Relaxed structures: Co2Al3

Hydrostatic pressure was applied to Co2Al3. The atoms and the lattice relaxed at each pressure.

Co2Al3 (I4/mmm), spin-polarized, relaxed in LDA (Quantum ESPRESSO):
{"group": "I4/mmm", "cell": {"a": 2.896, "c": 13.913}, "sites": [["Al", "2a", 0, 0, 0], ["Al", "4e", 0, 0, 0.1886], ["Co", "4e", 0, 0, 0.3988]]}

Co2Al3 (I4/mmm), spin-polarized, relaxed in TM (VASP):
{"group": "I4/mmm", "cell": {"a": 2.926, "c": 14.067}, "sites": [["Al", "2a", 0, 0, 0], ["Al", "4e", 0, 0, 0.1896], ["Co", "4e", 0, 0, 0.3986]]}

Co2Al3 (I4/mmm), at 1.5 GPa, spin-polarized, relaxed in PBEsol (VASP):
{"group": "I4/mmm", "cell": {"a": 2.922, "c": 14.049}, "sites": [["Al", "2a", 0, 0, 0], ["Al", "4e", 0, 0, 0.189], ["Co", "4e", 0, 0, 0.3987]]}

Co2Al3 (I4/mmm), at 1.5 GPa, spin-polarized, relaxed in LDA (Quantum ESPRESSO):
{"group": "I4/mmm", "cell": {"a": 2.889, "c": 13.863}, "sites": [["Al", "2a", 0, 0, 0], ["Al", "4e", 0, 0, 0.1888], ["Co", "4e", 0, 0, 0.3988]]}

Co2Al3 (I4/mmm), at 1.5 GPa, spin-polarized, relaxed in r2SCAN (VASP):
{"group": "I4/mmm", "cell": {"a": 2.917, "c": 14.148}, "sites": [["Al", "2a", 0, 0, 0], ["Al", "4e", 0, 0, 0.189], ["Co", "4e", 0, 0, 0.3983]]}

Co2Al3 (I4/mmm), at 3 GPa, spin-polarized, relaxed in PBEsol (VASP):
{"group": "I4/mmm", "cell": {"a": 2.915, "c": 13.989}, "sites": [["Al", "2a", 0, 0, 0], ["Al", "4e", 0, 0, 0.1892], ["Co", "4e", 0, 0, 0.3987]]}

Co2Al3 (I4/mmm), at 3 GPa, spin-polarized, relaxed in LDA (Quantum ESPRESSO):
{"group": "I4/mmm", "cell": {"a": 2.882, "c": 13.818}, "sites": [["Al", "2a", 0, 0, 0], ["Al", "4e", 0, 0, 0.1889], ["Co", "4e", 0, 0, 0.3987]]}

Co2Al3 (I4/mmm), at 3 GPa, spin-polarized, relaxed in r2SCAN (VASP):
{"group": "I4/mmm", "cell": {"a": 2.91, "c": 14.091}, "sites": [["Al", "2a", 0, 0, 0], ["Al", "4e", 0, 0, 0.1892], ["Co", "4e", 0, 0, 0.3983]]}

Co2Al3 (I4/mmm), at 4.5 GPa, spin-polarized, relaxed in PBEsol (VASP) (doubtful):
{"group": "I4/mmm", "cell": {"a": 2.908, "c": 13.935}, "sites": [["Al", "2a", 0, 0, 0], ["Al", "4e", 0, 0, 0.1894], ["Co", "4e", 0, 0, 0.3986]]}

Co2Al3 (I4/mmm), at 4.5 GPa, spin-polarized, relaxed in LDA (Quantum ESPRESSO):
{"group": "I4/mmm", "cell": {"a": 2.874, "c": 13.776}, "sites": [["Al", "2a", 0, 0, 0], ["Al", "4e", 0, 0, 0.1891], ["Co", "4e", 0, 0, 0.3987]]}

Co2Al3 (I4/mmm), at 4.5 GPa, spin-polarized, relaxed in r2SCAN (VASP):
{"group": "I4/mmm", "cell": {"a": 2.903, "c": 14.038}, "sites": [["Al", "2a", 0, 0, 0], ["Al", "4e", 0, 0, 0.1893], ["Co", "4e", 0, 0, 0.3982]]}

Co2Al3 (I4/mmm), at 4.5 GPa, spin-polarized, relaxed in TM (VASP):
{"group": "I4/mmm", "cell": {"a": 2.904, "c": 13.914}, "sites": [["Al", "2a", 0, 0, 0], ["Al", "4e", 0, 0, 0.1901], ["Co", "4e", 0, 0, 0.3985]]}
